Computed properties of Ti6Mo2CuNi3 (I4mm)

This crystal was modelled from Ti3MoCu2 (P4/mmm) by replacing 75% of the Cu by Ni in an ordered pattern.

Method
We optimised the atoms and lattice with plane-wave r2SCAN in our DFT code, keeping the symmetry. For comparison we relaxed it with the hybrid HSE06 (our DFT code), PBEsol (our DFT code) and the machine-learned potential PET-OMat-S.

Computing times, on virtual CPUs of a shared Intel Xeon server
Method | k-points | One run
r2SCAN (our DFT code) | 7×7×7 | 4.2 min on 1 CPU
PBEsol (our DFT code) | 7×7×7 | 2.2 min on 1 CPU
MS-B86bl (VASP) | 7×7×7 | not given
r2SCAN+rVV10 (our DFT code) | 7×7×7 | 2.7 min on 1 CPU
HSE06 (our DFT code) | 7×7×7 | 2.9 min on 12 CPUs
HSEsol (our DFT code) | 7×7×7 | 2.4 min on 12 CPUs
PET-OMat-S | n/a | under 1 s on 1 CPU
One run is the wall time to compute the 12-atom cell from scratch, at fixed geometry with those k-points, plus any analysis of its bands, orbitals and charges, which differs between methods.

The properties listed below are for a state with no moment on Ni. HSE06 tends to make a metal's bands too wide and its moments too large, so a GGA is often nearer to measurement. The density of states is a broadened average over interpolated bands, and can be 20% or more from the value at the Fermi level itself. The k-mesh alone can make changes of about 3% in the density of states, so its trend here is hardly resolved.

Properties
Method | Formation energy (eV/atom) | Volume per atom (Å³) | Density of states within 0.4 eV of E_F (states/eV per atom)
r2SCAN | −0.234 | 14.32 | 1.04
HSE06 | −0.188 | 14.34 | 0.75
PBEsol | −0.255 | 14.01 | 1.08
PET-OMat-S | −0.258 | 14.52 | n/a

It has no band gap in r2SCAN. It has none in HSE06 or HSEsol either.

Stability
At 0 K, r2SCAN finds it unstable, with imaginary vibration at the zone centre (down to 51i cm⁻¹).

Structure
data_Ti6Mo2CuNi3
_symmetry_space_group_name_H-M 'I4mm'
_symmetry_Int_Tables_number 107
_cell_length_a 4.408
_cell_length_b 4.408
_cell_length_c 17.683
_cell_angle_alpha 90
_cell_angle_beta 90
_cell_angle_gamma 90
loop_
_atom_site_label
_atom_site_fract_x
_atom_site_fract_y
_atom_site_fract_z
Ti1 0 0.5 0.0015
Ti2 0 0.5 0.1653
Ti3 0 0.5 0.3343
Ni1 0 0 0.0761
Ni2 0 0 0.5776
Ni3 0 0 0.4243
Cu1 0 0 0.9201
Mo1 0 0 0.2503
Mo2 0 0 0.7493